Relaxed structures: TiPt7

Films of TiPt7 with (100) faces were cut to different thicknesses. Each has the bulk's composition, and bare surfaces. The in-plane lattice was held at the bulk's, and all atoms relaxed.

The (100) surface of TiPt7 (I4/mmm), 3.9 Å film, relaxed in r2SCAN:
16
Lattice="15.7437 0.0034 0 -0.0001 3.9272 0 0 0 14.951" pbc="T T F"
Pt 1.964 0 6.517
Pt 13.781 0.003 6.517
Pt 0.001 1.963 6.504
Pt 3.983 1.964 6.468
Pt 11.762 1.966 6.468
Pt 9.87 0.002 6.616
Pt 5.875 3.928 6.616
Ti 7.872 1.965 6.802
Ti 0.001 0 8.149
Pt 1.998 1.964 8.335
Pt 13.747 1.966 8.335
Pt 7.873 0.001 8.447
Pt 5.909 1.965 8.434
Pt 9.836 1.965 8.434
Pt 3.89 0 8.483
Pt 11.855 0.002 8.483

The (100) surface of TiPt7 (I4/mmm), 3.9 Å film, relaxed in PBEsol:
16
Lattice="15.6609 0.0029 0 -0.0002 3.9034 0 0 0 14.951" pbc="T T F"
Pt 1.947 0 6.539
Pt 13.715 0.002 6.539
Pt 0.001 1.951 6.541
Pt 3.953 1.952 6.487
Pt 11.709 1.953 6.487
Pt 5.84 0.001 6.601
Pt 9.822 0.002 6.601
Ti 7.831 1.953 6.758
Ti 0.001 0 8.193
Pt 1.992 1.952 8.35
Pt 13.67 1.954 8.35
Pt 7.831 0.001 8.41
Pt 5.885 1.952 8.412
Pt 9.777 1.953 8.412
Pt 3.879 0 8.464
Pt 11.783 0.002 8.464

The (100) surface of TiPt7 (I4/mmm), 5.8 Å film, relaxed in r2SCAN:
24
Lattice="15.7437 0.0034 0 -0.0001 3.9272 0 0 0 16.9008" pbc="T T F"
Pt 9.745 0.002 6.52
Pt 3.945 1.964 6.541
Ti 7.873 1.965 6.531
Pt 11.801 1.966 6.541
Pt 6.001 3.928 6.52
Pt 13.802 0.003 6.602
Pt 0.001 1.963 6.605
Pt 1.944 3.927 6.602
Pt 11.717 0.002 8.45
Pt 1.973 1.964 8.45
Pt 6.016 1.965 8.45
Pt 9.73 1.965 8.45
Pt 13.773 1.966 8.45
Ti 0.001 3.927 8.45
Pt 4.029 3.928 8.45
Pt 7.873 3.928 8.45
Pt 13.802 0.003 10.299
Pt 0.001 1.963 10.296
Pt 1.944 3.927 10.299
Pt 9.745 0.002 10.381
Pt 3.945 1.964 10.36
Ti 7.873 1.965 10.37
Pt 11.801 1.966 10.36
Pt 6.001 3.928 10.381

The (100) surface of TiPt7 (I4/mmm), 5.8 Å film, relaxed in PBEsol:
24
Lattice="15.6609 0.0029 0 -0.0002 3.9034 0 0 0 16.9008" pbc="T T F"
Pt 5.944 0.001 6.544
Pt 9.719 0.002 6.544
Pt 3.922 1.952 6.549
Ti 7.831 1.953 6.544
Pt 11.741 1.953 6.549
Pt 0.001 1.951 6.612
Pt 1.935 3.903 6.605
Pt 13.728 3.905 6.605
Pt 1.959 1.952 8.45
Pt 5.974 1.952 8.451
Pt 9.688 1.953 8.45
Pt 13.704 1.954 8.451
Ti 0.001 3.903 8.45
Pt 3.986 3.904 8.451
Pt 7.831 3.904 8.45
Pt 11.676 3.905 8.45
Pt 13.728 0.002 10.296
Pt 0.001 1.951 10.289
Pt 1.935 3.903 10.296
Pt 3.922 1.952 10.352
Ti 7.831 1.953 10.357
Pt 11.741 1.953 10.352
Pt 5.944 3.904 10.357
Pt 9.719 3.904 10.357

The (100) surface of TiPt7 (I4/mmm), 7.8 Å film, relaxed in r2SCAN:
32
Lattice="15.7437 0.0034 0 -0.0001 3.9272 0 0 0 18.8506" pbc="T T F"
Pt 0.001 1.963 6.517
Pt 5.986 3.928 6.538
Pt 9.76 3.929 6.538
Pt 3.952 1.964 6.562
Ti 7.873 1.965 6.571
Pt 11.794 1.966 6.562
Pt 1.984 3.927 6.569
Pt 13.762 3.93 6.569
Ti 0.001 3.927 8.261
Pt 1.912 1.963 8.435
Pt 13.834 1.966 8.435
Pt 7.873 3.928 8.439
Pt 6.023 1.965 8.474
Pt 9.723 1.965 8.474
Pt 4.016 3.928 8.477
Pt 11.73 3.929 8.477
Pt 0.001 1.963 10.412
Pt 3.859 1.964 10.374
Pt 11.887 1.966 10.374
Pt 1.851 3.927 10.377
Pt 5.962 3.928 10.415
Pt 9.784 3.929 10.415
Pt 13.895 3.93 10.377
Ti 7.873 1.965 10.59
Pt 1.889 1.963 12.312
Pt 5.89 1.964 12.282
Pt 9.856 1.965 12.282
Pt 13.857 1.966 12.312
Ti 0.001 3.927 12.279
Pt 3.922 3.928 12.289
Pt 7.873 3.928 12.334
Pt 11.824 3.929 12.289

The (100) surface of TiPt7 (I4/mmm), 7.8 Å film, relaxed in PBEsol:
32
Lattice="15.6609 0.0029 0 -0.0002 3.9034 0 0 0 18.8506" pbc="T T F"
Pt 0.001 1.951 6.547
Pt 3.926 1.952 6.571
Ti 7.831 1.953 6.579
Pt 11.737 1.953 6.571
Pt 1.969 3.903 6.588
Pt 5.93 3.904 6.558
Pt 9.733 3.905 6.558
Pt 13.694 3.905 6.588
Ti 0.001 3.903 8.29
Pt 1.907 1.951 8.447
Pt 13.756 1.954 8.447
Pt 7.831 3.904 8.431
Pt 5.981 1.952 8.471
Pt 9.682 1.953 8.471
Pt 3.982 3.904 8.478
Pt 11.68 3.905 8.478
Pt 0.001 1.951 10.419
Pt 3.85 1.952 10.373
Pt 11.813 1.953 10.373
Pt 1.851 3.903 10.38
Pt 5.925 3.904 10.403
Pt 9.738 3.904 10.403
Pt 13.812 3.905 10.38
Ti 7.832 1.953 10.561
Pt 1.903 1.951 12.292
Pt 5.864 1.952 12.262
Pt 9.8 1.953 12.262
Pt 13.76 1.954 12.292
Ti 0.001 3.903 12.272
Pt 3.906 3.904 12.279
Pt 7.831 3.904 12.304
Pt 11.757 3.905 12.279

The (100) surface of TiPt7 (I4/mmm), 9.7 Å film, relaxed in r2SCAN:
40
Lattice="15.7437 0.0034 0 -0.0001 3.9272 0 0 0 20.8004" pbc="T T F"
Ti 7.873 1.965 6.524
Pt 5.966 3.928 6.512
Pt 9.78 3.929 6.512
Pt 0.001 1.963 6.551
Pt 3.929 1.964 6.556
Pt 11.818 1.966 6.556
Pt 1.964 3.927 6.577
Pt 13.782 3.93 6.577
Ti 0.001 3.927 8.299
Pt 6 1.964 8.445
Pt 9.747 1.965 8.445
Pt 7.873 3.928 8.386
Pt 1.92 1.963 8.458
Pt 13.827 1.966 8.458
Pt 4.003 3.927 8.491
Pt 11.743 3.929 8.491
Pt 0.001 1.963 10.4
Pt 3.874 1.964 10.4
Ti 7.873 1.965 10.4
Pt 11.873 1.966 10.4
Pt 1.848 3.927 10.4
Pt 6.018 3.928 10.4
Pt 9.728 3.928 10.4
Pt 13.898 3.93 10.4
Pt 1.92 1.963 12.342
Pt 13.827 1.966 12.342
Pt 4.003 3.927 12.309
Pt 11.743 3.929 12.309
Pt 6 1.964 12.355
Pt 9.747 1.965 12.355
Pt 7.873 3.928 12.414
Ti 0.001 3.927 12.502
Pt 0.001 1.963 14.249
Pt 3.929 1.964 14.244
Pt 11.818 1.966 14.244
Pt 1.964 3.927 14.224
Pt 13.782 3.93 14.224
Ti 7.873 1.965 14.276
Pt 5.966 3.928 14.288
Pt 9.78 3.929 14.288

The (100) surface of TiPt7 (I4/mmm), 9.7 Å film, relaxed in PBEsol:
40
Lattice="15.6609 0.0029 0 -0.0002 3.9034 0 0 0 20.8004" pbc="T T F"
Ti 7.832 1.952 6.546
Pt 5.913 3.904 6.545
Pt 9.75 3.905 6.545
Pt 0.001 1.951 6.577
Pt 3.909 1.952 6.572
Pt 11.754 1.953 6.572
Pt 1.956 3.903 6.596
Pt 13.708 3.905 6.596
Ti 0.001 3.903 8.323
Pt 7.832 3.904 8.398
Pt 1.914 1.951 8.467
Pt 5.961 1.952 8.456
Pt 9.702 1.953 8.456
Pt 13.75 1.954 8.467
Pt 3.972 3.903 8.497
Pt 11.692 3.905 8.497
Pt 0.001 1.951 10.4
Pt 3.858 1.952 10.4
Ti 7.832 1.952 10.4
Pt 11.806 1.953 10.4
Pt 1.848 3.903 10.4
Pt 5.975 3.904 10.4
Pt 9.688 3.904 10.4
Pt 13.815 3.905 10.4
Pt 1.914 1.951 12.334
Pt 5.961 1.952 12.345
Pt 9.702 1.953 12.344
Pt 13.75 1.954 12.334
Pt 3.972 3.903 12.304
Pt 11.692 3.905 12.304
Pt 7.832 3.904 12.403
Ti 0.001 3.903 12.477
Pt 0.001 1.951 14.223
Pt 3.909 1.952 14.228
Pt 11.754 1.953 14.228
Pt 1.956 3.903 14.204
Pt 13.708 3.905 14.204
Ti 7.832 1.952 14.255
Pt 5.913 3.904 14.256
Pt 9.75 3.904 14.256
